Relaxed structures: Mn4N

Biaxial strain was applied to Mn4N in the (111) plane. Positive strain is tensile. The atoms and the rest of the lattice relaxed, so that the only stress is the imposed one.

Mn4N (Pm-3m), -2.4% biaxial strain in the (111) plane, spin-polarized, relaxed in PBEsol:
{"group": "R-3m", "cell": {"a": 5.087, "c": 6.502}, "sites": [["Mn", "3a", 0, 0, 0], ["Mn", "9e", 0, 0.5, 0], ["N", "3b", 0, 0, 0.5]]}

Mn4N (Pm-3m), -1.2% biaxial strain in the (111) plane, spin-polarized, relaxed in PBEsol:
{"group": "R-3m", "cell": {"a": 5.149, "c": 6.44}, "sites": [["Mn", "3a", 0, 0, 0], ["Mn", "9e", 0, 0.5, 0], ["N", "3b", 0, 0, 0.5]]}

Mn4N (Pm-3m), +1.2% biaxial strain in the (111) plane, spin-polarized, relaxed in PBEsol:
{"group": "R-3m", "cell": {"a": 5.274, "c": 6.329}, "sites": [["Mn", "3a", 0, 0, 0], ["Mn", "9e", 0, 0.5, 0], ["N", "3b", 0, 0, 0.5]]}

Mn4N (Pm-3m), +2.4% biaxial strain in the (111) plane, spin-polarized, relaxed in PBEsol (doubtful):
{"group": "R-3m", "cell": {"a": 5.337, "c": 6.277}, "sites": [["Mn", "3a", 0, 0, 0], ["Mn", "9e", 0, 0.5, 0], ["N", "3b", 0, 0, 0.5]]}

Mn4N (Pm-3m), +2.4% biaxial strain in the (111) plane, other dimensions held, spin-polarized, relaxed in PBEsol (doubtful):
{"group": "R-3m", "cell": {"a": 5.337, "c": 6.383}, "sites": [["Mn", "3a", 0, 0, 0], ["Mn", "9e", 0, 0.5, 0], ["N", "3b", 0, 0, 0.5]]}
